Relaxed structures: W4SeS7

Biaxial strain was applied to W4SeS7 in the (100) plane. Positive strain is tensile. Indices refer to the conventional cell of the ordered crystal (Cm). On the hexagonal axes of the simpler crystal in which S and Se aren't told apart, (100) is of the type {0001}. The atoms and the rest of the lattice relaxed, so that the only stress is the imposed one.

W4SeS7 (Cm), -0.8% biaxial strain in the (100) plane, relaxed in PBE+D3(BJ) (VASP):
{"group": "Cm", "cell": {"a": 25.13, "b": 3.144, "c": 5.442, "beta": 102.5}, "sites": [["S", "2a", 0.0614, 0.5, 0.229], ["S", "2a", 0.0616, 0, 0.7278], ["S", "2a", 0.1902, 0, 0.857], ["S", "2a", 0.1903, 0.5, 0.3569], ["S", "2a", 0.3083, 0.5, 0.1411], ["S", "2a", 0.3093, 0, 0.6429], ["S", "2a", 0.4373, 0.5, 0.2705], ["Se", "2a", 0.4442, 0, 0.7773], ["W", "2a", 0.1258, 0.5, 0.9594], ["W", "2a", 0.1259, 0, 0.4592], ["W", "2a", 0.3729, 0.5, 0.5372], ["W", "2a", 0.373, 0, 0.0417]]}

W4SeS7 (Cm), -1.6% biaxial strain in the (100) plane, relaxed in PBE+D3(BJ) (VASP):
{"group": "Cm", "cell": {"a": 25.185, "b": 3.118, "c": 5.399, "beta": 102.38}, "sites": [["S", "2a", 0.0612, 0.5, 0.2287], ["S", "2a", 0.0614, 0, 0.7274], ["S", "2a", 0.1904, 0, 0.8572], ["S", "2a", 0.1905, 0.5, 0.3571], ["S", "2a", 0.3081, 0.5, 0.1409], ["S", "2a", 0.309, 0, 0.6426], ["S", "2a", 0.4375, 0.5, 0.2708], ["Se", "2a", 0.4444, 0, 0.7777], ["W", "2a", 0.1258, 0.5, 0.9594], ["W", "2a", 0.1259, 0, 0.4591], ["W", "2a", 0.3729, 0.5, 0.5375], ["W", "2a", 0.373, 0, 0.0415]]}

W4SeS7 (Cm), -2.4% biaxial strain in the (100) plane, other dimensions held, relaxed in PBE+D3(BJ) (VASP):
{"group": "Cm", "cell": {"a": 25.046, "b": 3.093, "c": 5.355, "beta": 102.33}, "sites": [["S", "2a", 0.0605, 0.5, 0.2282], ["S", "2a", 0.0607, 0, 0.7267], ["S", "2a", 0.1911, 0, 0.8579], ["S", "2a", 0.1912, 0.5, 0.3578], ["S", "2a", 0.3075, 0.5, 0.1403], ["S", "2a", 0.3083, 0, 0.6419], ["S", "2a", 0.4381, 0.5, 0.2714], ["Se", "2a", 0.4451, 0, 0.7783], ["W", "2a", 0.1258, 0.5, 0.9594], ["W", "2a", 0.1259, 0, 0.4591], ["W", "2a", 0.3729, 0.5, 0.5376], ["W", "2a", 0.3729, 0, 0.0413]]}
